Computed properties of RhPt2NiAl4 (Cmmm)

This crystal was modelled from RuPt2NiAl4 (Cmmm; itself made from RuAl by substitution) by replacing Ru by Rh.

The geometry is from r2SCAN (VASP, 500 eV cutoff) under symmetry constraints.

Computing times, on virtual CPUs of a shared Intel Xeon server
Method | k-points | One run
r2SCAN (VASP) | 8×8×13 | 3.5 min on 12 CPUs
One run is the wall time to compute the 8-atom cell from scratch, at fixed geometry with those k-points, plus any analysis of its bands, orbitals and charges, which differs between methods.

The properties listed below are for a state with no moment on Ni. The density of states is a broadened average over interpolated bands, and can be 20% or more from the value at the Fermi level itself.

The crystal is orthorhombic, Cmmm (No. 65), with a = 6.109 Å, b = 12.094 Å, c = 2.911 Å. Its sites are Al 8p (0.239, 0.1176, 0); Ni 2d (0, 0, 1/2); Rh 2c (0, 1/2, 1/2); Pt 4j (0, 0.2555, 1/2).

Property | r2SCAN
Formation energy (eV/atom) | −0.954
Volume per atom (Å³) | 13.44
Density of states at E_F (states/eV per atom) | 0.37

It has no band gap in r2SCAN, and the states at the Fermi level are mainly Pt d, Rh d and Ni d. The machine-learned potential SevenNet-l3i5 has no result, as it relaxes the crystal to another structure.